Relaxed structures: Ba2IrNiZn6

A uniaxial stress strained Ba2IrNiZn6 along [1-100]. Positive strain is tensile. Indices refer to the conventional cell of the ordered crystal (R-3m). The atoms and the rest of the lattice relaxed, so that the only stress is the imposed one.

Ba2IrNiZn6 (R-3m), relaxed in PBEsol (VASP):
{"group": "R-3m", "cell": {"a": 6.628, "c": 16.47}, "sites": [["Ba", "6c", 0, 0, 0.289], ["Ir", "3b", 0, 0, 0.5], ["Ni", "3a", 0, 0, 0], ["Zn", "18h", 0.0564, 0.5282, 0.7716]]}

Ba2IrNiZn6 (R-3m), -2% uniaxial strain along [1-100], relaxed in r2SCAN (VASP):
{"group": "C2/m", "cell": {"a": 11.325, "b": 6.714, "c": 6.731, "beta": 123.06}, "sites": [["Ba", "4i", 0.2135, 0.5, 0.1519], ["Ir", "2d", 0, 0.5, 0.5], ["Ni", "2a", 0, 0, 0], ["Zn", "4i", 0.242, 0, 0.2987], ["Zn", "8j", 0.0269, 0.2102, 0.3031]]}

Ba2IrNiZn6 (R-3m), -2% uniaxial strain along [1-100], relaxed in PBEsol (VASP):
{"group": "C2/m", "cell": {"a": 11.251, "b": 6.68, "c": 6.636, "beta": 123.33}, "sites": [["Ba", "4i", 0.2089, 0.5, 0.1366], ["Ir", "2d", 0, 0.5, 0.5], ["Ni", "2a", 0, 0, 0], ["Zn", "4i", 0.242, 0, 0.3103], ["Zn", "8j", 0.0321, 0.2056, 0.3136]]}

Ba2IrNiZn6 (R-3m), -1% uniaxial strain along [1-100], relaxed in r2SCAN (VASP):
{"group": "C2/m", "cell": {"a": 11.44, "b": 6.692, "c": 6.758, "beta": 123.8}, "sites": [["Ba", "4i", 0.2157, 0.5, 0.1536], ["Ir", "2d", 0, 0.5, 0.5], ["Ni", "2a", 0, 0, 0], ["Zn", "4i", 0.2426, 0, 0.299], ["Zn", "8j", 0.0275, 0.2122, 0.3014]]}

Ba2IrNiZn6 (R-3m), -1% uniaxial strain along [1-100], relaxed in PBEsol (VASP):
{"group": "C2/m", "cell": {"a": 11.365, "b": 6.656, "c": 6.661, "beta": 124.11}, "sites": [["Ba", "4i", 0.2099, 0.5, 0.1348], ["Ir", "2d", 0, 0.5, 0.5], ["Ni", "2a", 0, 0, 0], ["Zn", "4i", 0.2427, 0, 0.3125], ["Zn", "8j", 0.0338, 0.2065, 0.3143]]}

Ba2IrNiZn6 (R-3m), +1% uniaxial strain along [1-100], relaxed in r2SCAN (VASP):
{"group": "C2/m", "cell": {"a": 11.671, "b": 6.649, "c": 6.824, "beta": 125.25}, "sites": [["Ba", "4i", 0.2208, 0.5, 0.1572], ["Ir", "2d", 0, 0.5, 0.5], ["Ni", "2a", 0, 0, 0], ["Zn", "4i", 0.2436, 0, 0.2996], ["Zn", "8j", 0.0287, 0.2168, 0.2979]]}

Ba2IrNiZn6 (R-3m), +1% uniaxial strain along [1-100], relaxed in PBEsol (VASP):
{"group": "C2/m", "cell": {"a": 11.565, "b": 6.597, "c": 6.729, "beta": 125.42}, "sites": [["Ba", "4i", 0.2128, 0.5, 0.2932], ["Ir", "2d", 0, 0.5, 0.5], ["Ni", "2a", 0, 0, 0], ["Zn", "4i", 0.2441, 0, 0.1713], ["Zn", "8j", 0.0375, 0.2094, 0.7602]]}

Ba2IrNiZn6 (R-3m), +2% uniaxial strain along [1-100], relaxed in r2SCAN (VASP):
{"group": "C2/m", "cell": {"a": 11.713, "b": 6.619, "c": 6.867, "beta": 125.51}, "sites": [["Ba", "4i", 0.2243, 0.5, 0.2903], ["Ir", "2d", 0, 0.5, 0.5], ["Ni", "2a", 0, 0, 0], ["Zn", "4i", 0.2441, 0, 0.187], ["Zn", "8j", 0.0303, 0.2199, 0.7641]]}

Ba2IrNiZn6 (R-3m), +2% uniaxial strain along [1-100], relaxed in PBEsol (VASP):
{"group": "C2/m", "cell": {"a": 11.515, "b": 6.557, "c": 6.778, "beta": 125.03}, "sites": [["Ba", "4i", 0.2154, 0.5, 0.298], ["Ir", "2d", 0, 0.5, 0.5], ["Ni", "2a", 0, 0, 0], ["Zn", "4i", 0.2448, 0, 0.1712], ["Zn", "8j", 0.0391, 0.2118, 0.7645]]}

Ba2IrNiZn6 (R-3m), +2% uniaxial strain along [1-100], other dimensions held, relaxed in r2SCAN (VASP):
{"group": "C2/m", "cell": {"a": 11.787, "b": 6.672, "c": 6.838, "beta": 125.07}, "sites": [["Ba", "4i", 0.2207, 0.5, 0.1604], ["Ir", "2d", 0, 0.5, 0.5], ["Ni", "2a", 0, 0, 0], ["Zn", "4i", 0.2441, 0, 0.296], ["Zn", "8j", 0.027, 0.2169, 0.2965]]}

Ba2IrNiZn6 (R-3m), +2% uniaxial strain along [1-100], other dimensions held, relaxed in PBEsol (VASP):
{"group": "C2/m", "cell": {"a": 11.653, "b": 6.628, "c": 6.736, "beta": 125.02}, "sites": [["Ba", "4i", 0.2135, 0.5, 0.2878], ["Ir", "2d", 0, 0.5, 0.5], ["Ni", "2a", 0, 0, 0], ["Zn", "4i", 0.2443, 0, 0.1789], ["Zn", "8j", 0.034, 0.2102, 0.7575]]}
